Relaxed structures: Zn6S2TeSe3

A uniaxial stress strained Zn6S2TeSe3 along [001]. Positive strain is tensile. Indices refer to the conventional cell of the ordered crystal (P1). The atoms and the rest of the lattice relaxed, so that the only stress is the imposed one.

Zn6S2TeSe3 (P1), -1.5% uniaxial strain along [001], relaxed in r2SCAN:
12
Lattice="3.4074 0.0182 -6.0272 -6.8133 -0.0311 -0.0002 1.1595 6.5387 2.0033" pbc="T T T"
S -2.024 0.878 -5.535
Zn -0.836 0.053 -3.706
Se 1.443 0.887 -3.562
Zn 1.5 3.35 -3.561
S -3.098 4.127 -3.56
Zn 3.816 6.506 -3.473
Zn -2.025 3.454 -1.588
Se 0.328 4.145 -1.553
Zn -4.454 0.033 -1.453
Te -2.001 0.863 -1.532
Zn -5.45 3.235 0.534
Se -3.164 4.129 0.497

Zn6S2TeSe3 (P1), -1.5% uniaxial strain along [001], relaxed in PBEsol:
12
Lattice="3.3869 0.0186 -5.9897 -6.7708 -0.0296 0.0007 1.1507 6.4972 1.9893" pbc="T T T"
S -2.012 0.876 -5.5
Zn -0.832 0.055 -3.684
Se 1.436 0.883 -3.54
Zn 1.493 3.331 -3.54
S -3.078 4.102 -3.539
Zn 3.792 6.462 -3.452
Zn -2.013 3.434 -1.58
Te -1.989 0.858 -1.522
Se 0.326 4.119 -1.543
Zn -4.429 0.035 -1.441
Zn -5.418 3.214 0.532
Se -3.145 4.103 0.493

Zn6S2TeSe3 (P1), -0.75% uniaxial strain along [001], relaxed in r2SCAN:
12
Lattice="3.4335 0.0104 -6.0087 -6.8652 -0.0155 0 1.153 6.5273 1.9971" pbc="T T T"
S -2.043 0.88 -5.518
Zn -0.839 0.058 -3.694
Se 1.449 0.881 -3.551
Zn 1.507 3.345 -3.55
S -3.134 4.128 -3.549
Zn 3.833 6.492 -3.462
Zn -2.046 3.455 -1.583
Te -2.021 0.864 -1.527
Se 0.317 4.137 -1.549
Zn -4.484 0.044 -1.449
Zn -5.498 3.245 0.533
Se -3.201 4.128 0.496

Zn6S2TeSe3 (P1), -0.75% uniaxial strain along [001], relaxed in PBEsol:
12
Lattice="3.4129 0.0111 -5.9712 -6.8224 -0.0145 0.0009 1.1446 6.4856 1.983" pbc="T T T"
S -2.031 0.877 -5.482
Zn -0.834 0.059 -3.672
Se 1.442 0.877 -3.53
Zn 1.5 3.325 -3.529
S -3.114 4.102 -3.528
Zn 3.81 6.448 -3.442
Zn -2.034 3.435 -1.575
Te -2.01 0.858 -1.517
Se 0.315 4.11 -1.539
Zn -4.458 0.045 -1.436
Zn -5.465 3.223 0.531
Se -3.182 4.101 0.492

Zn6S2TeSe3 (P1), +0.75% uniaxial strain along [001], relaxed in r2SCAN:
12
Lattice="3.4858 -0.0044 -5.9742 -6.9689 0.0139 0.0004 1.1423 6.504 1.9855" pbc="T T T"
S -2.081 0.882 -5.486
Zn -0.845 0.066 -3.672
Se 1.462 0.869 -3.532
Zn 1.521 3.334 -3.529
S -3.204 4.127 -3.528
Zn 3.87 6.464 -3.443
Zn -2.087 3.456 -1.573
Te -2.063 0.864 -1.518
Se 0.296 4.12 -1.541
Zn -4.544 0.065 -1.44
Zn -5.592 3.264 0.53
Se -3.274 4.124 0.494

Zn6S2TeSe3 (P1), +0.75% uniaxial strain along [001], relaxed in PBEsol:
12
Lattice="3.465 -0.0035 -5.9362 -6.9255 0.0147 0.0015 1.1341 6.4615 1.9711" pbc="T T T"
S -2.069 0.879 -5.449
Zn -0.84 0.067 -3.65
Se 1.454 0.865 -3.511
Zn 1.514 3.315 -3.509
S -3.183 4.101 -3.506
Zn 3.848 6.42 -3.423
Zn -2.074 3.436 -1.565
Te -2.051 0.858 -1.507
Se 0.294 4.093 -1.531
Zn -4.519 0.066 -1.427
Zn -5.558 3.242 0.528
Se -3.253 4.097 0.49

Zn6S2TeSe3 (P1), +1.5% uniaxial strain along [001], relaxed in r2SCAN:
12
Lattice="3.5119 -0.0113 -5.958 -7.0208 0.0278 0.0006 1.1381 6.492 1.9801" pbc="T T T"
S -2.099 0.882 -5.47
Zn -0.848 0.069 -3.662
Se 1.469 0.863 -3.523
Zn 1.528 3.329 -3.52
S -3.238 4.126 -3.518
Zn 3.889 6.45 -3.434
Zn -2.107 3.456 -1.569
Te -2.083 0.864 -1.514
Se 0.287 4.111 -1.537
Zn -4.575 0.075 -1.436
Zn -5.638 3.272 0.528
Se -3.309 4.121 0.493

Zn6S2TeSe3 (P1), +1.5% uniaxial strain along [001], relaxed in PBEsol:
12
Lattice="3.491 -0.0105 -5.9198 -6.977 0.0288 0.0018 1.1296 6.4492 1.9655" pbc="T T T"
S -2.087 0.88 -5.433
Zn -0.842 0.071 -3.639
Se 1.461 0.859 -3.502
Zn 1.522 3.309 -3.499
S -3.218 4.1 -3.496
Zn 3.867 6.406 -3.414
Zn -2.094 3.436 -1.56
Te -2.071 0.858 -1.502
Se 0.285 4.084 -1.528
Zn -4.549 0.077 -1.423
Zn -5.604 3.25 0.526
Se -3.289 4.094 0.489

Zn6S2TeSe3 (P1), +1.5% uniaxial strain along [001], other dimensions held, relaxed in r2SCAN:
12
Lattice="3.5125 0.0033 -5.9899 -7.0208 -0.0004 0.0013 1.164 6.5136 1.9898" pbc="T T T"
S -2.095 0.877 -5.499
Zn -0.848 0.065 -3.68
Se 1.472 0.871 -3.541
Zn 1.542 3.343 -3.539
S -3.221 4.125 -3.536
Zn 3.916 6.484 -3.453
Zn -2.093 3.456 -1.578
Te -2.08 0.859 -1.522
Se 0.304 4.123 -1.546
Zn -4.574 0.058 -1.443
Zn -5.624 3.259 0.532
Se -3.291 4.12 0.495

Zn6S2TeSe3 (P1), +1.5% uniaxial strain along [001], other dimensions held, relaxed in PBEsol:
12
Lattice="3.4902 0.0036 -5.9532 -6.977 0.0001 0.0009 1.1565 6.4738 1.9772" pbc="T T T"
S -2.084 0.874 -5.465
Zn -0.844 0.067 -3.66
Se 1.463 0.867 -3.52
Zn 1.535 3.324 -3.518
S -3.201 4.1 -3.516
Zn 3.893 6.442 -3.433
Zn -2.08 3.437 -1.57
Te -2.068 0.853 -1.512
Se 0.302 4.098 -1.536
Zn -4.549 0.059 -1.432
Zn -5.59 3.238 0.529
Se -3.271 4.095 0.491
